Relaxed structures: SrTiO3

One point defect at a time was put into SrTiO3: O vacancy (6-fold site); Ti vacancy (site 1 of 2); Sr vacancy (9-fold site). The perfect cell has 30 atoms. Its lattice was held, and the atoms relaxed.

A neutral O vacancy (6-fold site) in SrTiO3 (P63/mmc), 30-atom cell, spin-polarized, relaxed in PBEsol:
{"group": "Amm2", "cell": {"a": 13.694, "b": 5.549, "c": 9.612}, "sites": [["O", "2a", 0, 0, 0.498], ["O", "4c", 0.1816, 0, 0.1788], ["O", "4c", 0.3123, 0, 0.8125], ["O", "4d", 0, 0.2366, 0.2545], ["O", "4e", 0.5, 0.2273, 0.7367], ["O", "8f", 0.1661, 0.2484, 0.9313], ["O", "8f", 0.3481, 0.2497, 0.5575], ["Sr", "2a", 0, 0, 0.0061], ["Sr", "2b", 0.5, 0, 0.0127], ["Sr", "4c", 0.14, 0, 0.673], ["Sr", "4c", 0.3306, 0, 0.3346], ["Ti", "4c", 0.0932, 0, 0.3416], ["Ti", "4c", 0.2476, 0, 0.0045], ["Ti", "4c", 0.3972, 0, 0.6728]]}

A neutral Ti vacancy (site 1 of 2) in SrTiO3 (P63/mmc), 30-atom cell, spin-polarized, relaxed in PBEsol:
29
Lattice="5.5494 0 0 -2.7747 4.8059 0 0 0 13.694" pbc="T T T"
Ti 0 0 0.037
O 1.318 0.761 1.111
O 4.231 0.761 1.111
O 2.775 3.284 1.111
Sr 0 3.204 1.596
Sr 0 0 3.307
O -1.379 2.408 3.533
O 1.379 2.408 3.533
O 0 4.796 3.533
Ti 2.775 1.602 4.42
Sr 0 3.204 5.556
O 1.387 0.801 5.736
O 4.163 0.801 5.736
O 2.775 3.205 5.736
Ti 0 0 6.712
O 0 1.584 7.952
O -1.403 4.014 7.952
O 1.403 4.014 7.952
Sr 2.775 1.602 8.108
Ti 0 3.204 8.889
O -1.297 2.455 10.234
O 1.297 2.455 10.234
O 0 4.701 10.234
Sr 0 0 10.265
Ti 0 3.204 11.607
O 0 1.583 12.517
O -1.404 4.014 12.517
O 1.404 4.014 12.517
Sr 2.775 1.602 12.714

A neutral Sr vacancy (9-fold site) in SrTiO3 (P63/mmc), 30-atom cell, spin-polarized, relaxed in PBEsol:
29
Lattice="5.5494 0 0 -2.7747 4.8059 0 0 0 13.694" pbc="T T T"
O 1.333 0.77 1.207
O 4.216 0.77 1.206
O 2.774 3.267 1.207
Sr 0 3.204 1.34
Ti 2.775 1.602 1.995
Sr 0 0 3.371
O 2.775 0.095 3.431
O 1.47 2.355 3.433
O 4.08 2.355 3.431
Ti 2.775 1.602 4.709
Sr 0 3.204 5.413
O 1.373 0.789 5.713
O 4.183 0.789 5.707
O 2.778 3.222 5.713
Ti 0 0 6.82
O -0.003 1.582 7.939
O -1.41 4.018 7.946
O 1.404 4.017 7.939
Sr 2.774 1.602 8.3
Ti -0.001 3.204 8.899
O -1.263 2.472 10.234
O 1.265 2.474 10.232
O 0.002 4.664 10.234
Sr 5.548 0.001 10.439
Ti -0.001 3.204 11.671
O 0 1.587 12.607
O -1.401 4.013 12.607
O 1.401 4.012 12.607
Ti -0.001 0 13.649
